Relaxed structures: GaAl4Sb5

One point defect at a time was put into GaAl4Sb5: Ga-on-Al antisite; Sb vacancy (next to 3 Al and 1 Ga); Cu interstitial. The perfect cell has 30 atoms. Its lattice was held, and the atoms relaxed.

GaAl4Sb5 (I-4), relaxed in PBEsol (VASP):
{"group": "I-4", "cell": {"a": 9.738, "c": 6.159}, "sites": [["Al", "8g", 0.1, 0.2006, 0.2497], ["Ga", "2d", 0, 0.5, 0.75], ["Sb", "2a", 0, 0, 0], ["Sb", "8g", 0.0994, 0.6991, 0.5019]]}

A neutral Ga-on-Al antisite in GaAl4Sb5 (I-4), 30-atom cell, relaxed in PBEsol (VASP):
30
Lattice="0 9.7376 0 9.7376 0 0 -4.8688 -4.8688 -9.2378" pbc="T T T"
Sb 2.926 -0.966 -9.229
Sb -2.931 0.964 -9.223
Al -2.918 -3.893 -7.698
Al 0.976 -1.954 -7.694
Ga 4.865 -0.005 -7.694
Al -0.974 1.953 -7.698
Al 2.921 3.897 -7.697
Sb 5.825 -1.945 -6.161
Sb -0.004 -0.002 -6.159
Sb 3.901 1.939 -6.169
Sb -1.935 3.903 -6.148
Sb 1.951 5.842 -6.139
Al -1.959 -0.974 -4.618
Al 1.953 0.968 -4.622
Al 5.842 2.923 -4.619
Ga 0.007 4.87 -4.619
Ga 3.894 6.822 -4.617
Sb 2.934 -0.98 -3.076
Sb 6.806 0.973 -3.067
Sb 0.97 2.926 -3.09
Sb 4.863 4.881 -3.087
Sb -0.968 6.808 -3.092
Ga 4.867 -0.003 -1.543
Al 8.763 1.953 -1.537
Al 2.918 3.897 -1.544
Al 6.819 5.847 -1.544
Al 0.977 7.779 -1.54
Sb 0.004 -0.001 -0.003
Sb 3.901 1.939 -0.012
Sb 5.838 7.802 -0.009

A neutral Sb vacancy (next to 3 Al and 1 Ga) in GaAl4Sb5 (I-4), 30-atom cell, relaxed in PBEsol (VASP):
29
Lattice="0 9.7376 0 9.7376 0 0 -4.8688 -4.8688 -9.2378" pbc="T T T"
Sb 3.013 -1.017 -9.218
Ga 5.202 0.154 -8.028
Al -2.953 -3.868 -7.795
Al 0.963 -1.948 -7.742
Al 2.947 3.859 -7.672
Al -0.743 2.09 -7.478
Sb 5.843 -1.878 -6.277
Sb 3.926 1.823 -6.231
Sb 1.916 5.834 -6.168
Sb 0.013 -0.034 -6.097
Sb -2.053 3.951 -6.144
Al 3.91 6.893 -4.68
Al -1.981 -1.035 -4.591
Al 5.729 2.909 -4.586
Ga -0.031 4.822 -4.627
Al 1.996 0.968 -4.541
Sb 6.784 0.955 -3.074
Sb 4.752 4.923 -3.066
Sb 2.863 -1.052 -2.988
Sb 0.976 2.964 -3.023
Sb -0.928 6.748 -3.032
Al 6.796 5.763 -1.558
Ga 4.758 0.143 -1.547
Al 8.792 1.809 -1.522
Al 2.578 4.482 -1.421
Al 1.215 7.152 -1.379
Sb 3.758 2.235 -0.093
Sb 5.818 7.852 -0.068
Sb 0.103 9.438 -0.078

A neutral Cu interstitial in GaAl4Sb5 (I-4), 30-atom cell, spin-polarized, relaxed in PBEsol (VASP):
31
Lattice="0 9.7376 0 9.7376 0 0 -4.8688 -4.8688 -9.2378" pbc="T T T"
Sb 2.947 -0.991 -9.231
Sb -2.922 0.946 -9.225
Sb -4.857 4.848 -9.22
Al -2.899 -3.905 -7.692
Al 0.994 -1.977 -7.707
Ga 4.879 -0.022 -7.7
Al -0.971 1.941 -7.705
Al 2.92 3.868 -7.693
Sb 5.848 -1.953 -6.17
Sb 0.012 -0.019 -6.178
Sb 3.912 1.915 -6.174
Sb -1.93 3.884 -6.152
Sb 1.952 5.818 -6.154
Al -1.932 -0.982 -4.612
Al 1.955 0.948 -4.615
Al 5.848 2.909 -4.629
Ga 0.011 4.852 -4.635
Al 3.909 6.792 -4.628
Sb 2.949 -0.995 -3.068
Cu 0.021 -0.03 -3.08
Sb 6.805 0.959 -3.07
Sb 0.989 2.923 -3.094
Sb 4.879 4.851 -3.081
Sb -0.966 6.779 -3.091
Al 8.785 1.919 -1.553
Ga 4.879 -0.018 -1.526
Al 2.939 3.879 -1.533
Al 6.821 5.818 -1.532
Al 0.978 7.771 -1.544
Sb 3.912 1.922 -0.007
Sb 5.847 7.778 -0.009
